Relaxed structures: K4ZnAs2

In K4ZnAs2, a fraction x of the As atoms was replaced by P. Every composition used one cell of 7 atoms with 2 of these sites, and the atoms and the lattice relaxed.

K4ZnAs2 (R-3m), relaxed in rev-vdW-DF2 (CP2K):
{"group": "R-3m", "cell": {"a": 5.72, "c": 27.012}, "sites": [["As", "6c", 0, 0, 0.0862], ["K", "6c", 0, 0, 0.2087], ["K", "6c", 0, 0, 0.3838], ["Zn", "3a", 0, 0, 0]]}

K4ZnAsP (R3m), relaxed in r2SCAN (VASP):
{"group": "R3m", "cell": {"a": 5.683, "c": 26.482}, "sites": [["As", "3a", 0, 0, 0.0847], ["K", "3a", 0, 0, 0.2097], ["K", "3a", 0, 0, 0.3833], ["K", "3a", 0, 0, 0.6155], ["K", "3a", 0, 0, 0.793], ["P", "3a", 0, 0, 0.9155], ["Zn", "3a", 0, 0, 0.9983]]}

K4ZnAsP (R3m), relaxed in rev-vdW-DF2 (CP2K):
{"group": "R3m", "cell": {"a": 5.66, "c": 26.567}, "sites": [["As", "3a", 0, 0, 0.0859], ["K", "3a", 0, 0, 0.21], ["K", "3a", 0, 0, 0.3835], ["K", "3a", 0, 0, 0.6147], ["K", "3a", 0, 0, 0.7929], ["P", "3a", 0, 0, 0.9146], ["Zn", "3a", 0, 0, 0.9983]]}

K4ZnP2 (R-3m), relaxed in r2SCAN (VASP):
{"group": "R-3m", "cell": {"a": 5.631, "c": 26.101}, "sites": [["K", "6c", 0, 0, 0.2084], ["K", "6c", 0, 0, 0.3844], ["P", "6c", 0, 0, 0.0841], ["Zn", "3a", 0, 0, 0]]}

K4ZnP2 (R-3m), relaxed in rev-vdW-DF2 (CP2K):
{"group": "R-3m", "cell": {"a": 5.628, "c": 26.189}, "sites": [["K", "6c", 0, 0, 0.2084], ["K", "6c", 0, 0, 0.3852], ["P", "6c", 0, 0, 0.085], ["Zn", "3a", 0, 0, 0]]}
